Mg3Hf2TiN6 (C2/m)

The starting structure is a calculated one from the Alexandria database (agm004595769).

How was it computed?
HSE06: hybrid DFT (our DFT code), gave the structure
r2SCAN: meta-GGA DFT (our DFT code), relaxed for itself
r2SCAN+D3(BJ)+SOC: meta-GGA DFT (our DFT code), at the HSE06 geometry

Computing times, on virtual CPUs of a shared AMD EPYC server
Method | k-points | One run
HSE06 (our DFT code) | 9×5×9 | 95 s on 8 CPUs
r2SCAN (our DFT code) | 9×5×9 | 2.1 min on 1 CPU
r2SCAN+D3(BJ)+SOC (our DFT code) | 9×5×9 | 84 s on 4 CPUs
TASK (VASP) | 9×5×9 | not given
HSEsol (our DFT code) | 5×3×5 | 57 s on 2 CPUs
One run is the wall time to compute the 12-atom cell from scratch, at fixed geometry with those k-points, plus any analysis of its bands, orbitals and charges, which differs between methods. Semilocal runs correct the energies, forces and stresses of HSEsol (our DFT code) for a coarse k-mesh, and a single run's time leaves them out.

What does the calculation predict?
Band gap (eV): HSE06 gives 1.78, r2SCAN gives 1.09, r2SCAN+D3(BJ)+SOC gives 1.10
Formation energy (eV/atom): HSE06 gives −1.480, r2SCAN gives −1.617
Volume per atom (Å³): HSE06 gives 10.72, r2SCAN gives 10.76
Harmonic-mean electron mass (m_e): r2SCAN gives 0.462
Harmonic-mean hole mass (m_e): r2SCAN gives 0.45

In HSE06 the gap is indirect.

What is known of its stability?
At 0 K, PBEsol in our DFT code finds it unstable, with imaginary vibration at the zone centre (down to 164i cm⁻¹).

Where are the atoms?
data_Mg3Hf2TiN6
_symmetry_space_group_name_H-M 'C2/m'
_symmetry_Int_Tables_number 12
_cell_length_a 13.584
_cell_length_b 3.125
_cell_length_c 6.221
_cell_angle_alpha 90
_cell_angle_beta 102.95
_cell_angle_gamma 90
loop_
_atom_site_label
_atom_site_fract_x
_atom_site_fract_y
_atom_site_fract_z
N1 0.1584 0 0.5839
N2 0.1682 0 0.077
N3 0.4979 0 0.2689
Mg1 0 0 0
Mg2 0.6625 0 0.3322
Ti1 0 0 0.5
Hf1 0.3353 0 0.1722

Hf has 6 N at 2.16 to 2.21 Å; Mg has 6 N at 2.18 to 2.37 Å; Ti has 6 N at 2.10 to 2.12 Å.